Relaxed structures: AgAlS2

In AgAlS2, one Ag atom in 10 was replaced by Y, Rh or Ir. All runs used one cell of 40 atoms, in which the atoms and the lattice relaxed.

Y substituting for Ag in AgAlS2 (I-42d), 1 in 10, spin-polarized, relaxed in r2SCAN:
{"group": "I-4", "cell": {"a": 12.943, "c": 10.325}, "sites": [["Ag", "2d", 0, 0.5, 0.75], ["Ag", "8g", 0.0989, 0.1986, 0.2466], ["Ag", "8g", 0.1029, 0.7026, 0.5002], ["Al", "2b", 0, 0, 0.5], ["Al", "2c", 0, 0.5, 0.25], ["Al", "8g", 0.1014, 0.6939, 0.0046], ["Al", "8g", 0.1017, 0.2006, 0.7466], ["S", "8g", 0.0332, 0.3602, 0.1255], ["S", "8g", 0.0414, 0.8231, 0.8737], ["S", "8g", 0.0583, 0.8687, 0.3742], ["S", "8g", 0.0653, 0.3403, 0.6235], ["S", "8g", 0.2314, 0.7579, 0.1279], ["Y", "2a", 0, 0, 0]]}

Y substituting for Ag in AgAlS2 (I-42d), 1 in 10, spin-polarized, relaxed in PBEsol:
{"group": "I-4", "cell": {"a": 12.696, "c": 10.454}, "sites": [["Ag", "2c", 0, 0.5, 0.25], ["Ag", "8g", 0.0959, 0.1941, 0.7588], ["Ag", "8g", 0.1036, 0.703, 0.4984], ["Al", "2b", 0, 0, 0.5], ["Al", "2d", 0, 0.5, 0.75], ["Al", "8g", 0.1022, 0.6918, 0.9932], ["Al", "8g", 0.1035, 0.2009, 0.2532], ["S", "8g", 0.0375, 0.3588, 0.8745], ["S", "8g", 0.0413, 0.8234, 0.1245], ["S", "8g", 0.0571, 0.8652, 0.625], ["S", "8g", 0.0614, 0.3418, 0.3759], ["S", "8g", 0.2359, 0.7529, 0.8692], ["Y", "2a", 0, 0, 0]]}

Rh substituting for Ag in AgAlS2 (I-42d), 1 in 10, spin-polarized, relaxed in r2SCAN:
{"group": "I-4", "cell": {"a": 12.757, "c": 10.348}, "sites": [["Ag", "2d", 0, 0.5, 0.75], ["Ag", "8g", 0.0988, 0.6995, 0.5012], ["Ag", "8g", 0.1005, 0.1962, 0.2445], ["Al", "2b", 0, 0, 0.5], ["Al", "2c", 0, 0.5, 0.25], ["Al", "8g", 0.1004, 0.7006, 0.0002], ["Al", "8g", 0.1007, 0.1982, 0.7521], ["Rh", "2a", 0, 0, 0], ["S", "8g", 0.0321, 0.359, 0.1246], ["S", "8g", 0.0375, 0.8374, 0.8835], ["S", "8g", 0.0582, 0.8673, 0.375], ["S", "8g", 0.0693, 0.3404, 0.6274], ["S", "8g", 0.2332, 0.7571, 0.1261]]}

Rh substituting for Ag in AgAlS2 (I-42d), 1 in 10, spin-polarized, relaxed in PBEsol:
{"group": "I-4", "cell": {"a": 12.528, "c": 10.444}, "sites": [["Ag", "2c", 0, 0.5, 0.25], ["Ag", "8g", 0.0989, 0.6994, 0.4993], ["Ag", "8g", 0.1009, 0.1953, 0.7563], ["Al", "2b", 0, 0, 0.5], ["Al", "2d", 0, 0.5, 0.75], ["Al", "8g", 0.1003, 0.1981, 0.2477], ["Al", "8g", 0.1009, 0.7006, 0.9995], ["Rh", "2a", 0, 0, 0], ["S", "8g", 0.0351, 0.3571, 0.8751], ["S", "8g", 0.0387, 0.8414, 0.1151], ["S", "8g", 0.0564, 0.8642, 0.6253], ["S", "8g", 0.0661, 0.3418, 0.3728], ["S", "8g", 0.2368, 0.7555, 0.8734]]}

Ir substituting for Ag in AgAlS2 (I-42d), 1 in 10, relaxed in r2SCAN:
{"group": "I-4", "cell": {"a": 12.807, "c": 10.179}, "sites": [["Ag", "2d", 0, 0.5, 0.75], ["Ag", "8g", 0.0998, 0.7015, 0.4991], ["Ag", "8g", 0.1002, 0.1894, 0.235], ["Al", "2b", 0, 0, 0.5], ["Al", "2c", 0, 0.5, 0.25], ["Al", "8g", 0.1005, 0.1961, 0.7592], ["Al", "8g", 0.1033, 0.6952, 0.003], ["Ir", "2a", 0, 0, 0], ["S", "8g", 0.0327, 0.36, 0.1244], ["S", "8g", 0.035, 0.8378, 0.9018], ["S", "8g", 0.0575, 0.8684, 0.3717], ["S", "8g", 0.067, 0.3374, 0.6311], ["S", "8g", 0.2352, 0.7528, 0.1295]]}

Ir substituting for Ag in AgAlS2 (I-42d), 1 in 10, relaxed in PBEsol:
{"group": "I-4", "cell": {"a": 12.6, "c": 10.258}, "sites": [["Ag", "2d", 0, 0.5, 0.75], ["Ag", "8g", 0.1004, 0.1893, 0.2351], ["Ag", "8g", 0.1007, 0.7021, 0.4975], ["Al", "2b", 0, 0, 0.5], ["Al", "2c", 0, 0.5, 0.25], ["Al", "8g", 0.0996, 0.1961, 0.7599], ["Al", "8g", 0.1045, 0.6934, 0.0032], ["Ir", "2a", 0, 0, 0], ["S", "8g", 0.0354, 0.3582, 0.1247], ["S", "8g", 0.038, 0.8392, 0.9017], ["S", "8g", 0.0558, 0.8658, 0.3707], ["S", "8g", 0.0623, 0.3382, 0.6307], ["S", "8g", 0.2388, 0.7514, 0.13]]}
